LuSc2Mn3O9 (P63cm)

The starting structure is that of LuMnO3 (P63cm), with the Lu on one of its sites replaced by Sc. With the Lu_3 pseudopotential, Lu's bonds to O and F come out up to about 1% shorter than in all-electron runs with the same functional, and volumes up to 4% smaller.

VASP relaxed the atoms and the lattice in PBE+U, with PBE PAW potentials (O, Sc_sv, Mn_pv, Lu_3), a 520 eV cutoff, Gaussian smearing of 0.05 eV, U = 3.9 eV on Mn d and 5×5×2 k-points along the computed cell's own vectors. r2SCAN was run once at that geometry, with no U, from the same starting spins. The spins are collinear and spin–orbit coupling is left out, so no moment has an orbital part. An atom's moment is the part within a sphere round it, so the atoms' moments needn't add up to the cell's. In a test, such moments on V to Ni lay typically 0.2 to 0.4 μB from measured ordered moments. In a test, a search of spin orders like the one below ended with antiparallel spins for three in four known antiferromagnets, and with parallel ones for seven in eight ferromagnets.

Computing times, on virtual CPUs of a shared Intel Xeon server
Method | k-points | Work | Runs | Total CPU time
PBE+U (VASP) | 5×5×2 | 1 cell of 30 atoms, relaxed | 6 | 8.4 h
r2SCAN (VASP) | 5×5×2 | 1 cell of 30 atoms, fixed geometry | 1 | 5.1 h
A total includes any relaxation, mostly from another method's geometry, and further runs for band edges, spin states, other properties or references, whose cells and meshes can differ.

The PBE+U formation energy is against the pure elements, each relaxed by the same method but with no U on Mn. It includes the fitted corrections of Wang et al. (2021) that the Materials Project uses: −0.687 eV for each O and −1.668 eV for each Mn. In a test on known compounds, such values lay typically 0.05 eV per atom from measured enthalpies, and over 0.18 in one case of ten. It doesn't show whether the crystal is stable against other compounds.

The crystal is hexagonal (P63cm). Its 30-atom cell in extended XYZ format, in Å:
30
Lattice="5.9644 0 0 -2.9822 5.1653 0 0 0 11.3619" pbc="T T T"
O 0 3.444 5.986
O 2.982 1.722 0.305
O 0 3.444 0.305
O 2.982 1.722 5.986
O 0 0 5.37
O 0 0 11.051
O -1.879 3.254 3.788
O 2.207 0 9.469
O 1.879 3.254 9.469
O 1.104 1.912 3.788
O 3.757 0 3.788
O -1.104 1.912 9.469
O -2.052 3.555 7.592
O 1.86 0 1.911
O 2.052 3.555 1.911
O 0.93 1.611 7.592
O 4.105 0 7.592
O -0.93 1.611 1.911
Sc 0 3.444 8.289
Sc 2.982 1.722 2.608
Sc 0 3.444 2.608
Sc 2.982 1.722 8.289
Mn -1.005 1.741 0.004
Mn 3.955 0 5.685
Mn 1.005 1.741 5.685
Mn 1.977 3.425 0.004
Mn 2.01 0 0.004
Mn -1.977 3.425 5.685
Lu 0 0 3.135
Lu 0 0 8.816

Spin moments in μB, in the same order of atoms:
PBE+U: 0.00 0.00 0.00 0.00 0.01 −0.01 0.02 0.02 0.02 −0.02 −0.02 −0.02 0.02 0.03 0.03 −0.03 −0.03 −0.02 0.00 0.00 0.00 0.00 3.75 3.82 3.82 −3.82 −3.82 −3.75 0.00 0.00
r2SCAN: 0.02 −0.02 −0.02 0.02 0.02 −0.02 −0.01 −0.01 −0.01 0.01 0.01 0.01 0.00 0.01 0.01 −0.01 −0.01 0.00 0.00 0.00 0.00 0.00 3.56 3.66 3.66 −3.66 −3.66 −3.56 0.00 0.00

Net spin moment of the 30-atom cell: PBE+U gives 0.00 μB, r2SCAN gives 0.00 μB
Formation energy: PBE+U gives −3.032 eV/atom
Volume: PBE+U gives 11.67 Å³ per atom

In PBE+U the state given has antiparallel spins that cancel, and a gap at the computed k-points. Its spins started with sizes of 5 μB on Mn. The crystal was first relaxed from a start with parallel spins, and two other patterns of signs were then tried at that geometry. The lower lay 22 meV per atom of Mn below the first state, so it was relaxed in its turn and is the one given. The first had parallel spins, with a net moment of 24.00 μB for this cell. An order that wasn't tried may lie lower. The relaxation kept the symmetry of the atoms and their starting spins. Any distortions of under 0.02 Å were then averaged out.